Relaxed structures: K2NaMoF6

In K2NaMoF6, every Mo atom was replaced by Cr or W. Each began in the structure of K2NaMoF6, and the atoms and the lattice relaxed within its symmetry.

K2NaMoF6 (Fm-3m), spin-polarized, unstable to distortion according to a learned potential, relaxed in PBE (VASP):
{"group": "Fm-3m", "cell": {"a": 8.642}, "sites": [["F", "24e", 0, 0, 0.2389], ["K", "8c", 0.25, 0.25, 0.25], ["Mo", "4a", 0, 0, 0], ["Na", "4b", 0, 0, 0.5]]}

K2NaCrF6 (Fm-3m), spin-polarized, relaxed in PBE (VASP):
{"group": "Fm-3m", "cell": {"a": 8.402}, "sites": [["Cr", "4a", 0, 0, 0], ["F", "24e", 0, 0, 0.23], ["K", "8c", 0.25, 0.25, 0.25], ["Na", "4b", 0, 0, 0.5]]}
